Crystal record: Ti2Hg (I4/mmm)

Ti2Hg was derived from Ti2Ag (I4/mmm) by replacing Ag by Hg.

r2SCAN: meta-GGA DFT (our DFT code), gave the structure
HSE06: hybrid DFT (our DFT code), relaxed for itself
PBEsol: plane-wave DFT (our DFT code), relaxed for itself
r2SCAN+SOC: meta-GGA DFT (our DFT code), relaxed for itself

Computing times, on virtual CPUs of a shared AMD EPYC server
Method | k-points | One run
r2SCAN (our DFT code) | 12×12×12 | 35 s on 1 CPU
r2SCAN (VASP) | 12×12×12 | not given
PBEsol (our DFT code) | 12×12×12 | 19 s on 1 CPU
OFR2 (VASP) | 12×12×12 | not given
r2SCAN+SOC (our DFT code) | 12×12×12 | 82 s on 1 CPU
HSE06 (our DFT code) | 10×10×10 | 34 s on 4 CPUs
HISS (our DFT code) | 10×10×10 | 38 s on 4 CPUs
RPA@r2SCAN (VASP) | n/a | not given
One run is the wall time to compute the 3-atom cell from scratch, at fixed geometry with those k-points, plus any analysis of its bands, orbitals and charges, which differs between methods. The RPA's time for a cell covers about twenty starts of its program, on the primitive cell and several k-meshes, which count as one run.

The Fermi velocity is from interpolated bands, which at times puts it 10 to 20% too low. HSE06 tends to make a metal's bands too wide and its moments too large, so a GGA is often nearer to measurement. The density of states is a broadened average over interpolated bands, and can be 20% or more from the value at the Fermi level itself.

Property | r2SCAN | HSE06 | PBEsol | r2SCAN+SOC
Formation energy (eV/atom) | −0.116 | −0.124 | −0.164 | −0.172
Volume per atom (Å³) | 18.05 | 18.03 | 17.55 | 17.91
Bulk modulus (GPa) | n/a | 115 | 120 | n/a
Density of states at E_F (states/eV per atom) | 0.77 | 0.43 | 0.81 | 0.75
Shear modulus (GPa) | n/a | n/a | 42 | n/a
Debye temperature from elasticity (K) | n/a | n/a | 274 | n/a
Highest phonon at Γ (cm⁻¹) | 262 | 280 | 266 | n/a
Mean Fermi velocity (10⁵ m/s) | 2.8 | 3.4 | 2.7 | 2.6

It has no band gap in r2SCAN, and the states at the Fermi level are mainly Ti d. It has none in HSE06 or HISS either.

At 0 K, r2SCAN finds no imaginary vibration at the zone centre, though the machine-learned potential PET-OMAD-S finds almost no stiffness against one strain. The RPA's numerical error is about 5 meV per atom in a crystal with a clear gap and 15 in one without, or at times three times that, so it doesn't resolve smaller differences. In RPA@r2SCAN (VASP), at the r2SCAN geometry, this crystal's formation energy from the elements is −0.123 eV/atom.

The crystal is tetragonal (I4/mmm). Its primitive cell in POSCAR format:
Ti2Hg
1.0
0 -2.8905 0
-2.8905 0 0
1.4452 -1.4452 -6.48
Ti Hg
2 1
Direct
0.3256 0.6744 0.3487
0.6744 0.3256 0.6513
0 0 0